Relaxed structures: Ti3Ta3Al2C4

In Ti3Ta3Al2C4, every Ti atom was replaced by Zr or Hf. Each began in the structure of Ti3Ta3Al2C4, and the atoms and the lattice relaxed within its symmetry.

Zr3Ta3Al2C4 (P3m1), relaxed in r2SCAN:
{"group": "P3m1", "cell": {"a": 3.225, "c": 19.35}, "sites": [["Al", "1a", 0, 0, 0.2512], ["Al", "1a", 0, 0, 0.7437], ["C", "1b", "1/3", "2/3", 0.0633], ["C", "1b", "1/3", "2/3", 0.4391], ["C", "1c", "2/3", "1/3", 0.572], ["C", "1c", "2/3", "1/3", 0.9312], ["Ta", "1a", 0, 0, 0.5052], ["Ta", "1a", 0, 0, 0.9968], ["Ta", "1b", "1/3", "2/3", 0.6303], ["Zr", "1b", "1/3", "2/3", 0.8653], ["Zr", "1c", "2/3", "1/3", 0.1286], ["Zr", "1c", "2/3", "1/3", 0.3733]]}

Zr3Ta3Al2C4 (P3m1), relaxed in PBEsol:
{"group": "P3m1", "cell": {"a": 3.207, "c": 19.235}, "sites": [["Al", "1a", 0, 0, 0.2511], ["Al", "1a", 0, 0, 0.7442], ["C", "1b", "1/3", "2/3", 0.0635], ["C", "1b", "1/3", "2/3", 0.4387], ["C", "1c", "2/3", "1/3", 0.5718], ["C", "1c", "2/3", "1/3", 0.9311], ["Ta", "1a", 0, 0, 0.505], ["Ta", "1a", 0, 0, 0.997], ["Ta", "1b", "1/3", "2/3", 0.6301], ["Zr", "1b", "1/3", "2/3", 0.8659], ["Zr", "1c", "2/3", "1/3", 0.1282], ["Zr", "1c", "2/3", "1/3", 0.3735]]}

Hf3Ta3Al2C4 (P3m1), relaxed in r2SCAN:
{"group": "P3m1", "cell": {"a": 3.201, "c": 19.188}, "sites": [["Al", "1a", 0, 0, 0.2509], ["Al", "1a", 0, 0, 0.7452], ["C", "1b", "1/3", "2/3", 0.0656], ["C", "1b", "1/3", "2/3", 0.4363], ["C", "1c", "2/3", "1/3", 0.5713], ["C", "1c", "2/3", "1/3", 0.9306], ["Hf", "1b", "1/3", "2/3", 0.8662], ["Hf", "1c", "2/3", "1/3", 0.1296], ["Hf", "1c", "2/3", "1/3", 0.3716], ["Ta", "1a", 0, 0, 0.5041], ["Ta", "1a", 0, 0, 0.9977], ["Ta", "1b", "1/3", "2/3", 0.6308]]}

Hf3Ta3Al2C4 (P3m1), relaxed in PBEsol:
{"group": "P3m1", "cell": {"a": 3.186, "c": 19.094}, "sites": [["Al", "1a", 0, 0, 0.2509], ["Al", "1a", 0, 0, 0.7454], ["C", "1b", "1/3", "2/3", 0.0655], ["C", "1b", "1/3", "2/3", 0.4362], ["C", "1c", "2/3", "1/3", 0.5712], ["C", "1c", "2/3", "1/3", 0.9306], ["Hf", "1b", "1/3", "2/3", 0.8666], ["Hf", "1c", "2/3", "1/3", 0.1293], ["Hf", "1c", "2/3", "1/3", 0.3719], ["Ta", "1a", 0, 0, 0.504], ["Ta", "1a", 0, 0, 0.9978], ["Ta", "1b", "1/3", "2/3", 0.6305]]}

Zr3Ta3Al2C4 (P3m1), held on the lattice of Ti3Ta3Al2C4, relaxed in r2SCAN:
{"group": "P3m1", "cell": {"a": 3.105, "c": 18.71}, "sites": [["Al", "1a", 0, 0, 0.251], ["Al", "1a", 0, 0, 0.745], ["C", "1b", "1/3", "2/3", 0.0651], ["C", "1b", "1/3", "2/3", 0.437], ["C", "1c", "2/3", "1/3", 0.5724], ["C", "1c", "2/3", "1/3", 0.9302], ["Ta", "1a", 0, 0, 0.5045], ["Ta", "1a", 0, 0, 0.9973], ["Ta", "1b", "1/3", "2/3", 0.6337], ["Zr", "1b", "1/3", "2/3", 0.8621], ["Zr", "1c", "2/3", "1/3", 0.1328], ["Zr", "1c", "2/3", "1/3", 0.3689]]}

Zr3Ta3Al2C4 (P3m1), held on the lattice of Ti3Ta3Al2C4, relaxed in PBEsol:
{"group": "P3m1", "cell": {"a": 3.092, "c": 18.586}, "sites": [["Al", "1a", 0, 0, 0.2509], ["Al", "1a", 0, 0, 0.7454], ["C", "1b", "1/3", "2/3", 0.0654], ["C", "1b", "1/3", "2/3", 0.4365], ["C", "1c", "2/3", "1/3", 0.5724], ["C", "1c", "2/3", "1/3", 0.93], ["Ta", "1a", 0, 0, 0.5042], ["Ta", "1a", 0, 0, 0.9975], ["Ta", "1b", "1/3", "2/3", 0.6336], ["Zr", "1b", "1/3", "2/3", 0.8625], ["Zr", "1c", "2/3", "1/3", 0.1326], ["Zr", "1c", "2/3", "1/3", 0.3689]]}
